Relaxed structures: YScIn2N4

In YScIn2N4, every Y atom was replaced by Al or Ga. Each began in the structure of YScIn2N4, and the atoms and the lattice relaxed within its symmetry.

YScIn2N4 (R-3m), relaxed in PBEsol (VASP):
{"group": "R-3m", "cell": {"a": 3.331, "c": 31.545}, "sites": [["In", "6c", 0, 0, 0.2478], ["N", "6c", 0, 0, 0.1283], ["N", "6c", 0, 0, 0.3764], ["Sc", "3b", 0, 0, 0.5], ["Y", "3a", 0, 0, 0]]}

YScIn2N4 (R-3m), relaxed in LDA (ABINIT):
{"group": "R-3m", "cell": {"a": 3.302, "c": 31.213}, "sites": [["In", "6c", 0, 0, 0.2476], ["N", "6c", 0, 0, 0.1284], ["N", "6c", 0, 0, 0.3767], ["Sc", "3b", 0, 0, 0.5], ["Y", "3a", 0, 0, 0]]}

AlScIn2N4 (R-3m), relaxed in LDA (ABINIT):
{"group": "R-3m", "cell": {"a": 3.137, "c": 30.595}, "sites": [["Al", "3a", 0, 0, 0], ["In", "6c", 0, 0, 0.2518], ["N", "6c", 0, 0, 0.1262], ["N", "6c", 0, 0, 0.3689], ["Sc", "3b", 0, 0, 0.5]]}

GaScIn2N4 (R-3m), relaxed in LDA (ABINIT):
{"group": "R-3m", "cell": {"a": 3.166, "c": 30.724}, "sites": [["Ga", "3a", 0, 0, 0], ["In", "6c", 0, 0, 0.2509], ["N", "6c", 0, 0, 0.1266], ["N", "6c", 0, 0, 0.3708], ["Sc", "3b", 0, 0, 0.5]]}

GaScIn2N4 (R-3m), relaxed in r2SCAN (VASP):
{"group": "R-3m", "cell": {"a": 3.206, "c": 31.18}, "sites": [["Ga", "3a", 0, 0, 0], ["In", "6c", 0, 0, 0.2513], ["N", "6c", 0, 0, 0.1262], ["N", "6c", 0, 0, 0.3707], ["Sc", "3b", 0, 0, 0.5]]}
